Relaxed structures: Lu2FeAl3

In Lu2FeAl3, every Lu atom was replaced by Sc, Y, La or Er. Each began in the structure of Lu2FeAl3, and the atoms and the lattice relaxed within its symmetry.

Sc2FeAl3 (R-3m), spin-polarized, relaxed in PBE (VASP):
{"group": "R-3m", "cell": {"a": 5.307, "c": 12.556}, "sites": [["Al", "9d", 0, 0.5, 0.5], ["Fe", "3a", 0, 0, 0], ["Sc", "6c", 0, 0, 0.3729]]}

Y2FeAl3 (R-3m), spin-polarized, relaxed in PBE (VASP):
{"group": "R-3m", "cell": {"a": 5.532, "c": 13.091}, "sites": [["Al", "9d", 0, 0.5, 0.5], ["Fe", "3a", 0, 0, 0], ["Y", "6c", 0, 0, 0.3738]]}

Sc2FeAl3 (R-3m), held on the lattice of Lu2FeAl3, spin-polarized, relaxed in PBE (VASP):
{"group": "R-3m", "cell": {"a": 5.443, "c": 12.883}, "sites": [["Al", "9d", 0, 0.5, 0.5], ["Fe", "3a", 0, 0, 0], ["Sc", "6c", 0, 0, 0.3726]]}
